Relaxed structures: CaPd5

Biaxial strain was applied to CaPd5 in the (0001) plane. Positive strain is tensile. The atoms and the rest of the lattice relaxed, so that the only stress is the imposed one.

CaPd5 (P6/mmm), -1.6% biaxial strain in the (0001) plane, relaxed in PBEsol:
{"group": "P6/mmm", "cell": {"a": 5.173, "c": 4.436}, "sites": [["Ca", "1a", 0, 0, 0], ["Pd", "2c", "1/3", "2/3", 0], ["Pd", "3g", 0, 0.5, 0.5]]}

CaPd5 (P6/mmm), -0.8% biaxial strain in the (0001) plane, relaxed in PBEsol:
{"group": "P6/mmm", "cell": {"a": 5.215, "c": 4.411}, "sites": [["Ca", "1a", 0, 0, 0], ["Pd", "2c", "1/3", "2/3", 0], ["Pd", "3g", 0, 0.5, 0.5]]}

CaPd5 (P6/mmm), +0.8% biaxial strain in the (0001) plane, relaxed in PBEsol:
{"group": "P6/mmm", "cell": {"a": 5.299, "c": 4.36}, "sites": [["Ca", "1a", 0, 0, 0], ["Pd", "2c", "1/3", "2/3", 0], ["Pd", "3g", 0, 0.5, 0.5]]}

CaPd5 (P6/mmm), +1.6% biaxial strain in the (0001) plane, relaxed in PBEsol:
{"group": "P6/mmm", "cell": {"a": 5.341, "c": 4.335}, "sites": [["Ca", "1a", 0, 0, 0], ["Pd", "2c", "1/3", "2/3", 0], ["Pd", "3g", 0, 0.5, 0.5]]}

CaPd5 (P6/mmm), +1.6% biaxial strain in the (0001) plane, other dimensions held, relaxed in PBEsol:
{"group": "P6/mmm", "cell": {"a": 5.341, "c": 4.385}, "sites": [["Ca", "1a", 0, 0, 0], ["Pd", "2c", "1/3", "2/3", 0], ["Pd", "3g", 0, 0.5, 0.5]]}
